Computed properties of TiWC (P31m)

The starting structure is that of Ta2N (P-31m), with Ta replaced by equal parts of Ti and W and N replaced by C in one ordered arrangement.

How was it computed?
The DFT code relaxed the cell in r2SCAN, with the DFT code's soft PAW datasets, plane waves to 500 eV, Gaussian smearing of 0.1 eV. A copy was also relaxed with the hybrid HSE06.

Computing times, on virtual CPUs of a shared Intel Xeon server
Method | k-points | One run
r2SCAN | 8×8×7 | 1.7 min on 1 CPU
r2SCAN+SOC | 8×8×7 | 2.4 min on 2 CPUs
HSE06 | 8×8×7 | 1.8 min on 6 CPUs
PBEsol+DMFT (w2dynamics) | 8×8×8 | not given
One run is the wall time to compute the 9-atom cell from scratch, at fixed geometry with those k-points, plus any analysis of its bands, orbitals and charges, which differs between methods. DMFT's k-points and times are for primitive cells, which can have fewer atoms, and one run covers its bands and all the iterations of its loop.

The formation energy's elemental references include diamond-cubic C. The resistivity is only the part that phonons cause in a perfect, ordered crystal, by the Boltzmann equation with harmonic phonons and no thermal expansion. In tests, half of 74 compounds measured 1.1 to 2 times r2SCAN's value, or 1.2 to 2.1 times PBEsol's, in part from their defects. A quarter measured more, carbides often several times as much, and a few about a third less than was computed. Spin-orbit coupling is left out, and can matter with W: in tests with Ta, W, Re, Ir and Pt, leaving it out put the resistivity 4 to 36% low. The mean over directions is the inverse of the mean conductivity, and is near a polycrystal's value. HSE06 tends to make a metal's bands too wide and its moments too large, so a GGA is often nearer to measurement.

Where are the atoms?
data_TiWC
_symmetry_space_group_name_H-M 'P31m'
_symmetry_Int_Tables_number 157
_cell_length_a 5.206
_cell_length_b 5.206
_cell_length_c 4.79
_cell_angle_alpha 90
_cell_angle_beta 90
_cell_angle_gamma 120
loop_
_atom_site_label
_atom_site_fract_x
_atom_site_fract_y
_atom_site_fract_z
C1 0.3333 0.6667 0.4984
C2 0 0 0.0034
Ti1 0 0.6619 0.2467
W1 0 0.3383 0.7532

What does the calculation predict?
Formation energy (eV/atom): r2SCAN gives −0.555, HSE06 gives −0.554
Volume per atom (Å³): r2SCAN gives 12.49, HSE06 gives 12.33
Resistivity from phonons at 300 K (mean over directions), in μΩ cm: r2SCAN gives 61.1

It has no band gap in r2SCAN, and the states at the Fermi level are mainly Ti d and W d. It has none in HSE06 either. Dynamical mean-field theory (PBEsol+DMFT in w2dynamics; U = 3.7 eV and J = 0.57 eV on Ti d) describes the paramagnet at 600 K. Such results depend on U and J. The paramagnet is a Fermi liquid. It has a mass enhancement of 1.1 and no large unscreened d moment.

What is known of its stability?
At 0 K, r2SCAN finds no imaginary vibration in a supercell of 108 atoms.